Relaxed structures: C12H4Cl4S4

Hydrostatic pressure was applied to C12H4Cl4S4. The atoms and the lattice relaxed at each pressure.

C12H4Cl4S4 (P21/c), relaxed in r2SCAN+D3(BJ):
{"group": "P2_1/c", "cell": {"a": 4.168, "b": 13.912, "c": 12.153, "beta": 94.25}, "sites": [["C", "4e", 0.0513, 0.1868, 0.7294], ["C", "4e", 0.1483, 0.0919, 0.7449], ["C", "4e", 0.1531, 0.244, 0.3054], ["C", "4e", 0.3525, 0.0643, 0.8363], ["C", "4e", 0.3568, 0.2306, 0.8965], ["C", "4e", 0.4617, 0.1356, 0.9135], ["Cl", "4e", 0.0032, 0.0104, 0.646], ["Cl", "4e", 0.4785, 0.1778, 0.486], ["H", "4e", 0.0735, 0.1705, 0.2946], ["H", "4e", 0.1059, 0.7063, 0.8418], ["S", "4e", 0.2436, 0.6108, 0.4783], ["S", "4e", 0.4782, 0.557, 0.3477]]}

C12H4Cl4S4 (P21/c), relaxed in rVV10:
{"group": "P2_1/c", "cell": {"a": 4.146, "b": 13.904, "c": 12.133, "beta": 94.15}, "sites": [["C", "4e", 0.0517, 0.189, 0.7264], ["C", "4e", 0.1483, 0.0934, 0.7426], ["C", "4e", 0.155, 0.2413, 0.3028], ["C", "4e", 0.3542, 0.0657, 0.8347], ["C", "4e", 0.3597, 0.2332, 0.8947], ["C", "4e", 0.4646, 0.1376, 0.9122], ["Cl", "4e", 0.0018, 0.5107, 0.8567], ["Cl", "4e", 0.4848, 0.1739, 0.4847], ["H", "4e", 0.0745, 0.1672, 0.2916], ["H", "4e", 0.1067, 0.7087, 0.8455], ["S", "4e", 0.2382, 0.6124, 0.4779], ["S", "4e", 0.482, 0.5568, 0.3459]]}

C12H4Cl4S4 (P21/c), relaxed in r2SCAN+D3(BJ)-ATM:
{"group": "P2_1/c", "cell": {"a": 4.196, "b": 13.95, "c": 12.182, "beta": 94.36}, "sites": [["C", "4e", 0.0522, 0.1863, 0.7301], ["C", "4e", 0.1486, 0.0916, 0.7456], ["C", "4e", 0.1539, 0.2448, 0.3059], ["C", "4e", 0.3523, 0.0641, 0.8367], ["C", "4e", 0.3568, 0.2299, 0.8968], ["C", "4e", 0.4614, 0.1352, 0.9137], ["Cl", "4e", 0.0042, 0.0103, 0.6469], ["Cl", "4e", 0.4779, 0.1787, 0.4861], ["H", "4e", 0.0748, 0.1714, 0.2951], ["H", "4e", 0.1044, 0.7056, 0.841], ["S", "4e", 0.2448, 0.6105, 0.4785], ["S", "4e", 0.4773, 0.5569, 0.3482]]}

C12H4Cl4S4 (P21/c), relaxed in HSE06+D3(BJ):
{"group": "P2_1/c", "cell": {"a": 4.2, "b": 13.875, "c": 12.138, "beta": 94.56}, "sites": [["C", "4e", 0.0552, 0.1862, 0.7304], ["C", "4e", 0.151, 0.0912, 0.7459], ["C", "4e", 0.1575, 0.2447, 0.3063], ["C", "4e", 0.3542, 0.0639, 0.8373], ["C", "4e", 0.3604, 0.23, 0.8973], ["C", "4e", 0.4636, 0.135, 0.9142], ["Cl", "4e", 0.0076, 0.0097, 0.6474], ["Cl", "4e", 0.4823, 0.1788, 0.4867], ["H", "4e", 0.0791, 0.171, 0.2952], ["H", "4e", 0.1015, 0.7058, 0.841], ["S", "4e", 0.2429, 0.61, 0.4779], ["S", "4e", 0.479, 0.5574, 0.3489]]}

C12H4Cl4S4 (P21/c), at 1 GPa, relaxed in r2SCAN+D3(BJ):
{"group": "P2_1/c", "cell": {"a": 3.975, "b": 13.728, "c": 12.094, "beta": 93.86}, "sites": [["C", "4e", 0.048, 0.1892, 0.725], ["C", "4e", 0.1478, 0.093, 0.7413], ["C", "4e", 0.1479, 0.2409, 0.302], ["C", "4e", 0.3536, 0.2332, 0.8947], ["C", "4e", 0.3539, 0.0649, 0.8343], ["C", "4e", 0.4615, 0.137, 0.9126], ["Cl", "4e", 0.0012, 0.0103, 0.6419], ["Cl", "4e", 0.4757, 0.1742, 0.485], ["H", "4e", 0.0638, 0.1666, 0.2909], ["H", "4e", 0.1113, 0.709, 0.8474], ["S", "4e", 0.2372, 0.612, 0.4773], ["S", "4e", 0.4849, 0.5579, 0.346]]}

C12H4Cl4S4 (P21/c), at 1 GPa, relaxed in rVV10:
{"group": "P2_1/c", "cell": {"a": 3.976, "b": 13.747, "c": 12.102, "beta": 93.81}, "sites": [["C", "4e", 0.0477, 0.1909, 0.723], ["C", "4e", 0.1475, 0.0943, 0.7396], ["C", "4e", 0.1485, 0.2388, 0.3004], ["C", "4e", 0.355, 0.0661, 0.833], ["C", "4e", 0.3553, 0.2351, 0.8935], ["C", "4e", 0.4635, 0.1385, 0.9116], ["Cl", "4e", 0.0034, 0.5106, 0.8602], ["Cl", "4e", 0.48, 0.1713, 0.4844], ["H", "4e", 0.0633, 0.1642, 0.2893], ["H", "4e", 0.1127, 0.7109, 0.8497], ["S", "4e", 0.2326, 0.6131, 0.4773], ["S", "4e", 0.4871, 0.5578, 0.3444]]}

C12H4Cl4S4 (P21/c), at 1 GPa, relaxed in r2SCAN+D3(BJ)-ATM:
{"group": "P2_1/c", "cell": {"a": 4.0, "b": 13.755, "c": 12.103, "beta": 93.91}, "sites": [["C", "4e", 0.0484, 0.1888, 0.7256], ["C", "4e", 0.1479, 0.0928, 0.7418], ["C", "4e", 0.1485, 0.2414, 0.3024], ["C", "4e", 0.3537, 0.0648, 0.8346], ["C", "4e", 0.3539, 0.2328, 0.8949], ["C", "4e", 0.4615, 0.1368, 0.9127], ["Cl", "4e", 0.0016, 0.0103, 0.6424], ["Cl", "4e", 0.4759, 0.1747, 0.485], ["H", "4e", 0.0651, 0.1672, 0.2913], ["H", "4e", 0.1107, 0.7085, 0.8467], ["S", "4e", 0.238, 0.6119, 0.4774], ["S", "4e", 0.484, 0.5577, 0.3463]]}

C12H4Cl4S4 (P21/c), at 1 GPa, relaxed in HSE06+D3(BJ):
{"group": "P2_1/c", "cell": {"a": 3.991, "b": 13.677, "c": 12.074, "beta": 94.13}, "sites": [["C", "4e", 0.0503, 0.1885, 0.7256], ["C", "4e", 0.1497, 0.0922, 0.7419], ["C", "4e", 0.1502, 0.2416, 0.3027], ["C", "4e", 0.355, 0.0644, 0.8351], ["C", "4e", 0.3555, 0.2327, 0.8954], ["C", "4e", 0.4625, 0.1364, 0.9131], ["Cl", "4e", 0.0053, 0.0094, 0.6428], ["Cl", "4e", 0.4772, 0.1751, 0.4858], ["H", "4e", 0.0669, 0.1669, 0.2913], ["H", "4e", 0.1081, 0.7085, 0.8471], ["S", "4e", 0.2361, 0.6113, 0.477], ["S", "4e", 0.4853, 0.5585, 0.347]]}

C12H4Cl4S4 (P21/c), at 2 GPa, relaxed in r2SCAN+D3(BJ):
{"group": "P2_1/c", "cell": {"a": 3.856, "b": 13.605, "c": 12.045, "beta": 93.58}, "sites": [["C", "4e", 0.0458, 0.1912, 0.7226], ["C", "4e", 0.145, 0.2386, 0.3004], ["C", "4e", 0.1471, 0.0942, 0.7392], ["C", "4e", 0.3523, 0.2351, 0.8939], ["C", "4e", 0.3545, 0.0656, 0.8331], ["C", "4e", 0.4617, 0.1379, 0.9122], ["Cl", "4e", 0.0019, 0.5108, 0.8605], ["Cl", "4e", 0.4757, 0.1719, 0.4849], ["H", "4e", 0.0579, 0.1636, 0.2894], ["H", "4e", 0.1152, 0.7114, 0.8504], ["S", "4e", 0.2324, 0.6126, 0.4767], ["S", "4e", 0.4882, 0.5583, 0.3447]]}

C12H4Cl4S4 (P21/c), at 2 GPa, relaxed in rVV10:
{"group": "P2_1/c", "cell": {"a": 3.862, "b": 13.641, "c": 12.078, "beta": 93.6}, "sites": [["C", "4e", 0.0458, 0.1925, 0.7209], ["C", "4e", 0.1455, 0.237, 0.299], ["C", "4e", 0.1468, 0.0951, 0.7378], ["C", "4e", 0.3534, 0.2366, 0.8929], ["C", "4e", 0.3553, 0.0665, 0.832], ["C", "4e", 0.4632, 0.1391, 0.9112], ["Cl", "4e", 0.0061, 0.5108, 0.8621], ["Cl", "4e", 0.4784, 0.1696, 0.4844], ["H", "4e", 0.0572, 0.1618, 0.2879], ["H", "4e", 0.1159, 0.7129, 0.8524], ["S", "4e", 0.228, 0.6134, 0.4769], ["S", "4e", 0.4897, 0.5583, 0.3434]]}

C12H4Cl4S4 (P21/c), at 2 GPa, relaxed in r2SCAN+D3(BJ)-ATM:
{"group": "P2_1/c", "cell": {"a": 3.874, "b": 13.628, "c": 12.058, "beta": 93.63}, "sites": [["C", "4e", 0.0461, 0.1908, 0.723], ["C", "4e", 0.1453, 0.239, 0.3006], ["C", "4e", 0.1473, 0.0939, 0.7396], ["C", "4e", 0.3522, 0.2347, 0.894], ["C", "4e", 0.3543, 0.0654, 0.8334], ["C", "4e", 0.4615, 0.1377, 0.9122], ["Cl", "4e", 0.0011, 0.5106, 0.86], ["Cl", "4e", 0.4752, 0.1724, 0.4848], ["H", "4e", 0.0587, 0.1643, 0.2896], ["H", "4e", 0.1146, 0.7108, 0.8499], ["S", "4e", 0.2332, 0.6125, 0.4768], ["S", "4e", 0.4878, 0.5582, 0.345]]}

C12H4Cl4S4 (P21/c), at 2 GPa, relaxed in HSE06+D3(BJ):
{"group": "P2_1/c", "cell": {"a": 3.86, "b": 13.549, "c": 12.037, "beta": 93.86}, "sites": [["C", "4e", 0.0482, 0.1908, 0.7232], ["C", "4e", 0.1472, 0.239, 0.301], ["C", "4e", 0.1487, 0.0935, 0.7398], ["C", "4e", 0.3539, 0.2346, 0.8947], ["C", "4e", 0.3553, 0.065, 0.8339], ["C", "4e", 0.4624, 0.1374, 0.9128], ["Cl", "4e", 0.002, 0.01, 0.6403], ["Cl", "4e", 0.4765, 0.1727, 0.4858], ["H", "4e", 0.0612, 0.1637, 0.2897], ["H", "4e", 0.1117, 0.7112, 0.8502], ["S", "4e", 0.2308, 0.6118, 0.4764], ["S", "4e", 0.4884, 0.559, 0.3457]]}

C12H4Cl4S4 (P21/c), at 3 GPa, relaxed in r2SCAN+D3(BJ):
{"group": "P2_1/c", "cell": {"a": 3.774, "b": 13.507, "c": 11.989, "beta": 93.34}, "sites": [["C", "4e", 0.0431, 0.1926, 0.7209], ["C", "4e", 0.1418, 0.2368, 0.2993], ["C", "4e", 0.1459, 0.0949, 0.7376], ["C", "4e", 0.351, 0.2365, 0.8933], ["C", "4e", 0.3549, 0.066, 0.8321], ["C", "4e", 0.462, 0.1387, 0.9117], ["Cl", "4e", 0.0052, 0.5109, 0.8622], ["Cl", "4e", 0.4758, 0.1702, 0.4848], ["H", "4e", 0.0519, 0.1615, 0.2885], ["H", "4e", 0.1196, 0.7131, 0.8524], ["S", "4e", 0.2289, 0.613, 0.4764], ["S", "4e", 0.4908, 0.5586, 0.3435]]}

C12H4Cl4S4 (P21/c), at 3 GPa, relaxed in rVV10:
{"group": "P2_1/c", "cell": {"a": 3.793, "b": 13.551, "c": 12.006, "beta": 93.27}, "sites": [["C", "4e", 0.0434, 0.1937, 0.7195], ["C", "4e", 0.1426, 0.2355, 0.2981], ["C", "4e", 0.1461, 0.0958, 0.7364], ["C", "4e", 0.3527, 0.2378, 0.8924], ["C", "4e", 0.3559, 0.0668, 0.831], ["C", "4e", 0.4637, 0.1397, 0.9108], ["Cl", "4e", 0.0085, 0.5109, 0.8637], ["Cl", "4e", 0.4799, 0.1681, 0.4842], ["H", "4e", 0.0513, 0.16, 0.2874], ["H", "4e", 0.1202, 0.7143, 0.8541], ["S", "4e", 0.2249, 0.6137, 0.4767], ["S", "4e", 0.4924, 0.5587, 0.3422]]}

C12H4Cl4S4 (P21/c), at 3 GPa, relaxed in r2SCAN+D3(BJ)-ATM:
{"group": "P2_1/c", "cell": {"a": 3.788, "b": 13.529, "c": 12.001, "beta": 93.36}, "sites": [["C", "4e", 0.0434, 0.1922, 0.7212], ["C", "4e", 0.1419, 0.2373, 0.2995], ["C", "4e", 0.1462, 0.0947, 0.7379], ["C", "4e", 0.3507, 0.2361, 0.8934], ["C", "4e", 0.3548, 0.0658, 0.8323], ["C", "4e", 0.4615, 0.1384, 0.9118], ["Cl", "4e", 0.004, 0.5108, 0.8619], ["Cl", "4e", 0.4752, 0.1707, 0.4847], ["H", "4e", 0.0523, 0.1621, 0.2887], ["H", "4e", 0.1191, 0.7125, 0.852], ["S", "4e", 0.2299, 0.6129, 0.4764], ["S", "4e", 0.4907, 0.5586, 0.3437]]}

C12H4Cl4S4 (P21/c), at 3 GPa, relaxed in HSE06+D3(BJ):
{"group": "P2_1/c", "cell": {"a": 3.771, "b": 13.452, "c": 11.973, "beta": 93.55}, "sites": [["C", "4e", 0.045, 0.1921, 0.7212], ["C", "4e", 0.1433, 0.2373, 0.2997], ["C", "4e", 0.1472, 0.0942, 0.738], ["C", "4e", 0.3521, 0.236, 0.894], ["C", "4e", 0.3554, 0.0654, 0.8327], ["C", "4e", 0.4622, 0.1381, 0.9123], ["Cl", "4e", 0.0015, 0.5101, 0.8616], ["Cl", "4e", 0.4763, 0.1709, 0.4855], ["H", "4e", 0.0544, 0.1617, 0.2885], ["H", "4e", 0.1166, 0.7127, 0.8525], ["S", "4e", 0.2274, 0.6123, 0.4761], ["S", "4e", 0.4913, 0.5593, 0.3444]]}

C12H4Cl4S4 (P21/c), at 4 GPa, relaxed in r2SCAN+D3(BJ):
{"group": "P2_1/c", "cell": {"a": 3.706, "b": 13.431, "c": 11.944, "beta": 93.1}, "sites": [["C", "4e", 0.0411, 0.1936, 0.7195], ["C", "4e", 0.1388, 0.2357, 0.2984], ["C", "4e", 0.1456, 0.0954, 0.7363], ["C", "4e", 0.3495, 0.2374, 0.8929], ["C", "4e", 0.3554, 0.0662, 0.8313], ["C", "4e", 0.4618, 0.1391, 0.9114], ["Cl", "4e", 0.0071, 0.5108, 0.8635], ["Cl", "4e", 0.4753, 0.169, 0.4847], ["H", "4e", 0.0458, 0.1601, 0.2879], ["H", "4e", 0.1232, 0.7141, 0.8541], ["S", "4e", 0.2263, 0.6132, 0.4761], ["S", "4e", 0.4936, 0.559, 0.3426]]}

C12H4Cl4S4 (P21/c), at 4 GPa, relaxed in rVV10:
{"group": "P2_1/c", "cell": {"a": 3.729, "b": 13.478, "c": 11.965, "beta": 93.05}, "sites": [["C", "4e", 0.0414, 0.1946, 0.7182], ["C", "4e", 0.1399, 0.2344, 0.2974], ["C", "4e", 0.1455, 0.0963, 0.7352], ["C", "4e", 0.3514, 0.2386, 0.892], ["C", "4e", 0.3564, 0.067, 0.8302], ["C", "4e", 0.4638, 0.1401, 0.9105], ["Cl", "4e", 0.0108, 0.511, 0.8649], ["Cl", "4e", 0.4795, 0.167, 0.4843], ["H", "4e", 0.0458, 0.1587, 0.2869], ["H", "4e", 0.1235, 0.7154, 0.8555], ["S", "4e", 0.222, 0.6139, 0.4765], ["S", "4e", 0.4946, 0.559, 0.3413]]}

C12H4Cl4S4 (P21/c), at 4 GPa, relaxed in r2SCAN+D3(BJ)-ATM:
{"group": "P2_1/c", "cell": {"a": 3.72, "b": 13.449, "c": 11.954, "beta": 93.14}, "sites": [["C", "4e", 0.0412, 0.1933, 0.7198], ["C", "4e", 0.139, 0.236, 0.2986], ["C", "4e", 0.1456, 0.0952, 0.7366], ["C", "4e", 0.3494, 0.2371, 0.8929], ["C", "4e", 0.3552, 0.0661, 0.8315], ["C", "4e", 0.4616, 0.139, 0.9115], ["Cl", "4e", 0.0065, 0.5108, 0.8632], ["Cl", "4e", 0.4748, 0.1694, 0.4847], ["H", "4e", 0.0465, 0.1605, 0.288], ["H", "4e", 0.1228, 0.7138, 0.8537], ["S", "4e", 0.2271, 0.6132, 0.4762], ["S", "4e", 0.4932, 0.5589, 0.3428]]}

C12H4Cl4S4 (P21/c), at 4 GPa, relaxed in HSE06+D3(BJ):
{"group": "P2_1/c", "cell": {"a": 3.698, "b": 13.373, "c": 11.93, "beta": 93.34}, "sites": [["C", "4e", 0.043, 0.1933, 0.7198], ["C", "4e", 0.1407, 0.2359, 0.2988], ["C", "4e", 0.1463, 0.0948, 0.7367], ["C", "4e", 0.3508, 0.2371, 0.8935], ["C", "4e", 0.3557, 0.0657, 0.8319], ["C", "4e", 0.4621, 0.1386, 0.912], ["Cl", "4e", 0.0046, 0.5102, 0.8629], ["Cl", "4e", 0.4762, 0.1696, 0.4855], ["H", "4e", 0.0492, 0.1599, 0.2878], ["H", "4e", 0.1199, 0.7142, 0.8543], ["S", "4e", 0.2244, 0.6125, 0.4758], ["S", "4e", 0.4937, 0.5596, 0.3433]]}
